Relaxed structures: GeTe

The crystal structure of GeTe was changed from rocksalt to NiAs type, Pnma, wurtzite or zinc blende. The composition was held, and the atoms and the lattice relaxed within each structure's symmetry.

GeTe (Fm-3m), unstable to distortion according to a learned potential, relaxed in rev-vdW-DF2 (VASP):
{"group": "Fm-3m", "cell": {"a": 5.988}, "sites": [["Ge", "4a", 0, 0, 0], ["Te", "4b", 0, 0, 0.5]]}

GeTe (P63/mmc), relaxed in rev-vdW-DF2 (VASP):
{"group": "P6_3/mmc", "cell": {"a": 4.159, "c": 7.303}, "sites": [["Ge", "2a", 0, 0, 0], ["Te", "2c", "1/3", "2/3", 0.25]]}

GeTe (P63mc), unstable to distortion according to a learned potential, relaxed in rev-vdW-DF2 (VASP):
{"group": "P6_3mc", "cell": {"a": 5.057, "c": 6.177}, "sites": [["Ge", "2b", "1/3", "2/3", 0.9599], ["Te", "2b", "1/3", "2/3", 0.4161]]}

GeTe (F-43m), unstable to distortion according to a learned potential, relaxed in rev-vdW-DF2 (VASP):
{"group": "F-43m", "cell": {"a": 6.71}, "sites": [["Ge", "4a", 0, 0, 0], ["Te", "4d", 0.25, 0.25, 0.75]]}
